Relaxed structures: Sc2Se

One point defect at a time was put into Sc2Se: O interstitial; H interstitial. The perfect cell has 27 atoms. Its lattice was held, and the atoms relaxed.

A neutral O interstitial in Sc2Se (P-3m1), 27-atom cell, relaxed in r2SCAN:
{"group": "R-3m", "cell": {"a": 10.917, "c": 17.883}, "sites": [["O", "3b", 0, 0, 0.5], ["Sc", "18h", 0.1018, 0.2036, 0.5699], ["Sc", "18h", 0.103, 0.5515, 0.9043], ["Sc", "18h", 0.1075, 0.5537, 0.5733], ["Se", "3a", 0, 0, 0], ["Se", "6c", 0, 0, 0.324], ["Se", "18f", 0, 0.3334, 0]]}

A neutral O interstitial in Sc2Se (P-3m1), 27-atom cell, relaxed in PBEsol:
{"group": "R-3m", "cell": {"a": 10.769, "c": 17.66}, "sites": [["O", "3b", 0, 0, 0.5], ["Sc", "18h", 0.102, 0.2041, 0.5712], ["Sc", "18h", 0.1029, 0.5514, 0.9037], ["Sc", "18h", 0.1081, 0.554, 0.5735], ["Se", "3a", 0, 0, 0], ["Se", "6c", 0, 0, 0.3231], ["Se", "18f", 0, 0.3338, 0]]}

A neutral H interstitial in Sc2Se (P-3m1), 27-atom cell, relaxed in r2SCAN:
{"group": "R3m", "cell": {"a": 10.917, "c": 17.883}, "sites": [["H", "3a", 0, 0, 0.2388], ["Sc", "3a", 0, 0, 0.0168], ["Sc", "3a", 0, 0, 0.3519], ["Sc", "3a", 0, 0, 0.6841], ["Sc", "9b", 0.1095, 0.2189, 0.2078], ["Sc", "9b", 0.1106, 0.5553, 0.5396], ["Sc", "9b", 0.1109, 0.2218, 0.5398], ["Sc", "18c", 0, 0.3325, 0.3506], ["Se", "9b", 0.2219, 0.4437, 0.1128], ["Se", "9b", 0.2221, 0.4443, 0.4451], ["Se", "9b", 0.2222, 0.1111, 0.1116]]}

A neutral H interstitial in Sc2Se (P-3m1), 27-atom cell, relaxed in PBEsol:
{"group": "R3m", "cell": {"a": 10.769, "c": 17.66}, "sites": [["H", "3a", 0, 0, 0.9019], ["Sc", "3a", 0, 0, 0.0158], ["Sc", "3a", 0, 0, 0.3476], ["Sc", "3a", 0, 0, 0.6798], ["Sc", "9b", 0.1092, 0.2185, 0.8704], ["Sc", "9b", 0.1106, 0.5553, 0.2023], ["Sc", "9b", 0.1109, 0.2218, 0.2029], ["Sc", "18c", 0.0005, 0.3338, 0.6805], ["Se", "9b", 0.2217, 0.4434, 0.7759], ["Se", "9b", 0.222, 0.4441, 0.1082], ["Se", "9b", 0.2221, 0.111, 0.7746]]}
